Ni2AuSn (F-43m)

Ni2AuSn was derived from Ni2CuSn (F-43m; itself made from Ni3Sn by substitution) by replacing Cu by Au.

Structure relaxed by PBE in the program VASP. Relaxed separately: the machine-learned potential MACE-MPA-0.

Computing times, on virtual CPUs of a shared server
Method | k-points | One run
PBE (VASP) | 11×11×11 | 32 s on 1 CPU
MACE-MPA-0 | n/a | under 1 s on 1 CPU
One run is the wall time to compute the 4-atom cell from scratch, at fixed geometry with those k-points, plus any analysis of its bands, orbitals and charges, which differs between methods.

A machine-learned potential finds that this structure, once disturbed, distorts and gains at least 115 meV per atom. The density of states is a broadened average over interpolated bands, and can be 20% or more from the value at the Fermi level itself. The properties listed below are for a state with no moment on Ni. The Fermi velocity is from interpolated bands, which at times puts it 10 to 20% too low.

The crystal is cubic (F-43m). Its primitive cell in JSON:
{"lattice_angstrom": [[0.0, 3.1266, 3.1266], [3.1266, 0.0, 3.1266], [3.1266, 3.1266, 0.0]], "species": ["Ni", "Ni", "Au", "Sn"], "fractional": [[0.5, 0.5, 0.5], [0.75, 0.75, 0.75], [0.25, 0.25, 0.25], [0.0, 0.0, 0.0]]}

Property | Method and value
Formation energy (eV/atom) | PBE gives 0.030, MACE-MPA-0 gives 0.042
Volume per atom (Å³) | PBE gives 15.28, MACE-MPA-0 gives 15.26
Density of states at E_F (states/eV per atom) | PBE gives 0.63
Highest phonon at Γ (cm⁻¹) | MACE-MPA-0 gives 161
Mean Fermi velocity (10⁵ m/s) | PBE gives 5.7

It has no band gap in PBE, and the states at the Fermi level are mainly Ni d.

At 0 K, local-orbital WC in the program SIESTA finds no imaginary vibration at the zone centre, though MACE-MPA-0 finds it unstable against strain. In PBE it is unstable against its elements.